Hf3ZrPd4Ge4 (Pm)

Hf3ZrPd4Ge4 was derived from ZrPdGe (Pnma) by replacing 75% of the Zr by Hf in an ordered pattern.

Structure relaxed by r2SCAN in our DFT code. Relaxed separately: PBEsol (our DFT code) and the machine-learned potential PET-OMat-S+D3(BJ).

Computing times, on virtual CPUs of a shared AMD EPYC server
Method | k-points | One run
r2SCAN (our DFT code) | 4×6×3 | 1.9 min on 1 CPU
PBEsol (our DFT code) | 4×6×3 | 73 s on 1 CPU
r2SCAN+D3(BJ)+SOC (our DFT code) | 4×6×3 | 3.2 min on 2 CPUs
HSE06 (VASP) | 2×3×2 | not given
PET-OMat-S+D3(BJ) | n/a | under 1 s on 1 CPU
One run is the wall time to compute the 12-atom cell from scratch, at fixed geometry with those k-points, plus any analysis of its bands, orbitals and charges, which differs between methods.

The crystal is monoclinic (Pm). Its primitive cell in POSCAR format:
Hf3ZrPd4Ge4
1.0
6.6644 0 -0.0021
0 3.9396 0
-0.0025 0 7.7038
Ge Hf Zr Pd
4 3 1 4
Direct
0.7493 0.25 0.377
0.2511 0.75 0.6233
0.7487 0.75 0.8764
0.2499 0.25 0.1237
0.531 0.25 0.6842
0.4689 0.75 0.3157
0.9687 0.75 0.1852
0.0308 0.25 0.8156
0.6407 0.25 0.0625
0.3612 0.75 0.939
0.8587 0.75 0.5602
0.141 0.25 0.4372

At 0 K, PBEsol finds no imaginary vibration at the zone centre.

Property | r2SCAN | PBEsol | PET-OMat-S+D3(BJ)
Formation energy (eV/atom) | −0.885 | −0.918 | −0.898
Volume per atom (Å³) | 16.86 | 16.52 | 16.57
Bulk modulus (GPa) | 166 | 171 | 164
Shear modulus (GPa) | 83 | 85 | 78
Debye temperature from elasticity (K) | 355 | 359 | 343

It has no band gap in r2SCAN.